Relaxed structures: Hf2TiN3

One point defect at a time was put into Hf2TiN3: N vacancy (next to 5 Hf and 1 Ti); Hf vacancy. The perfect cell has 30 atoms. Its lattice was held, and the atoms relaxed.

A neutral N vacancy (next to 5 Hf and 1 Ti) in Hf2TiN3 (I4/mmm), 30-atom cell, relaxed in PBEsol (VASP):
{"group": "I4", "cell": {"a": 6.982, "c": 13.272}, "sites": [["Hf", "2a", 0, 0, 0.2433], ["Hf", "2a", 0, 0, 0.561], ["Hf", "8c", 0.1005, 0.3018, 0.7388], ["Hf", "8c", 0.1022, 0.3043, 0.0613], ["N", "2a", 0, 0, 0.4011], ["N", "2a", 0, 0, 0.7333], ["N", "8c", 0.1, 0.3012, 0.5657], ["N", "8c", 0.1013, 0.3001, 0.2345], ["N", "8c", 0.1036, 0.2994, 0.9002], ["Ti", "2a", 0, 0, 0.8946], ["Ti", "8c", 0.1001, 0.3067, 0.3995]]}

A neutral Hf vacancy in Hf2TiN3 (I4/mmm), 30-atom cell, relaxed in PBEsol (VASP):
{"group": "I4", "cell": {"a": 6.982, "c": 13.272}, "sites": [["Hf", "2a", 0, 0, 0.5688], ["Hf", "8c", 0.0983, 0.2962, 0.063], ["Hf", "8c", 0.1181, 0.3054, 0.7399], ["N", "2a", 0, 0, 0.0571], ["N", "2a", 0, 0, 0.4017], ["N", "2a", 0, 0, 0.7351], ["N", "8c", 0.1, 0.2994, 0.5659], ["N", "8c", 0.1003, 0.2978, 0.9003], ["N", "8c", 0.1021, 0.313, 0.2341], ["Ti", "2a", 0, 0, 0.8956], ["Ti", "8c", 0.0897, 0.284, 0.3973]]}
